Crystal record: Au4InSb (C2)

This crystal was modelled from Au4InSn (C2; itself made from Au5Sn by substitution) by replacing Sn by Sb.

Method
GPAW relaxed the cell in PBEsol, with GPAW's PBE PAW data sets, plane waves to 550 eV, Gaussian smearing of 0.1 eV. A copy was also relaxed with the machine-learned potential PET-MAD-S 1.6.

Computing times, on virtual CPUs of a shared server
Method | k-points | One run
PBEsol (GPAW) | 8×8×6 | 2.5 min on 6 CPUs
r2SCAN (VASP) | 8×8×6 | not given
PET-MAD-S 1.6 | n/a | under 1 s on 1 CPU
One run is the wall time to compute the 6-atom cell from scratch, at fixed geometry with those k-points, plus any analysis of its bands, orbitals and charges, which differs between methods.

The relaxed crystal lies within 0.1 Å of the higher symmetry R-3m. In a test of crystals so near a higher symmetry, about one in twenty had stopped over 1 meV per atom short of its minimum. The density of states is a broadened average over interpolated bands, and can be 20% or more from the value at the Fermi level itself.

Structure
The crystal is monoclinic (C2). Its primitive cell in extended XYZ format, in Å:
6
Lattice="4.291 -2.4768 -0.034 4.291 2.4768 -0.034 -2.8742 0 5.8082" pbc="T T T"
In 2.854 0.819 2.87
Sb 4.291 -1.643 -0.034
Au 5.722 0.831 0.029
Au 1.424 -1.658 2.945
Au 4.284 -1.658 2.795
Au -0.014 0.831 5.711

Properties
Method | Formation energy (eV/atom) | Volume per atom (Å³) | Bulk modulus (GPa) | Density of states at E_F (states/eV per atom)
PBEsol | −0.038 | 20.50 | n/a | 0.37
PET-MAD-S 1.6 | −0.030 | 21.05 | 91 | n/a

It has no band gap in PBEsol. With 11×11×8 k-points in place of 8×8×6, PBEsol gives a density of states at E_F of 0.45 states/eV per atom. Local-orbital revPBE in the program SIESTA has no result, as it relaxes the parent to another structure.

Stability
At 0 K, PET-MAD-S 1.6 finds no imaginary vibration in a supercell of 48 atoms.